Relaxed structures: YCdInO4

One point defect at a time was put into YCdInO4: In vacancy; O interstitial. The perfect cell has 28 atoms. Its lattice was held, and the atoms relaxed.

YCdInO4 (R3m), relaxed in LDA:
{"group": "R3m", "cell": {"a": 3.567, "c": 27.678}, "sites": [["Cd", "3a", 0, 0, 0.7751], ["In", "3a", 0, 0, 0.9973], ["O", "3a", 0, 0, 0.1345], ["O", "3a", 0, 0, 0.2965], ["O", "3a", 0, 0, 0.6975], ["O", "3a", 0, 0, 0.8838], ["Y", "3a", 0, 0, 0.2154]]}

A neutral In vacancy in YCdInO4 (R3m), 28-atom cell, spin-polarized, relaxed in LDA:
{"group": "R3m", "cell": {"a": 7.134, "c": 27.678}, "sites": [["Cd", "3a", 0, 0, 0.2184], ["Cd", "9b", 0.0033, 0.5017, 0.2236], ["In", "9b", 0.0051, 0.5026, 0.0015], ["O", "3a", 0, 0, 0.1206], ["O", "3a", 0, 0, 0.295], ["O", "3a", 0, 0, 0.7096], ["O", "3a", 0, 0, 0.8701], ["O", "9b", 0.0007, 0.5004, 0.1256], ["O", "9b", 0.0638, 0.5319, 0.2987], ["O", "9b", 0.167, 0.3339, 0.1981], ["O", "9b", 0.1917, 0.3834, 0.0371], ["Y", "3a", 0, 0, 0.7875], ["Y", "9b", 0.1677, 0.3354, 0.1139]]}

A neutral O interstitial in YCdInO4 (R3m), 28-atom cell, relaxed in LDA:
29
Lattice="-3.5672 6.1785 0 -3.5672 -6.1785 0 3.5672 -2.0595 9.2259" pbc="T T T"
In -3.537 -5.965 0.145
In -5.306 -2.802 0.188
In -3.639 0.241 0.375
In -1.77 -3.17 0.481
O -3.696 4.371 0.779
O -3.356 -1.738 0.91
O -1.75 0.712 1.251
O -5.392 0.988 1.313
O -1.761 3.257 2.403
O -1.747 -2.939 2.696
Y 0.031 -1.892 3.021
Y -3.549 -1.897 3.096
O 0.07 0.117 3.508
Y -1.7 1.28 3.456
O -3.59 0.157 3.608
Y -1.811 -4.814 3.781
O -3.703 -3.459 4.602
O 0.117 -3.277 4.871
O -0.692 -2.096 5.246
O -1.877 0.651 5.756
O -1.905 -5.234 5.97
Cd -1.715 2.664 6.305
Cd -2.344 -3.123 6.447
Cd -0.046 -0.236 6.427
Cd -3.707 -0.078 6.523
O -0.681 4.106 7.313
O -1.649 -2.884 8.436
O 0.049 0.056 8.596
O 0.015 -5.946 8.697
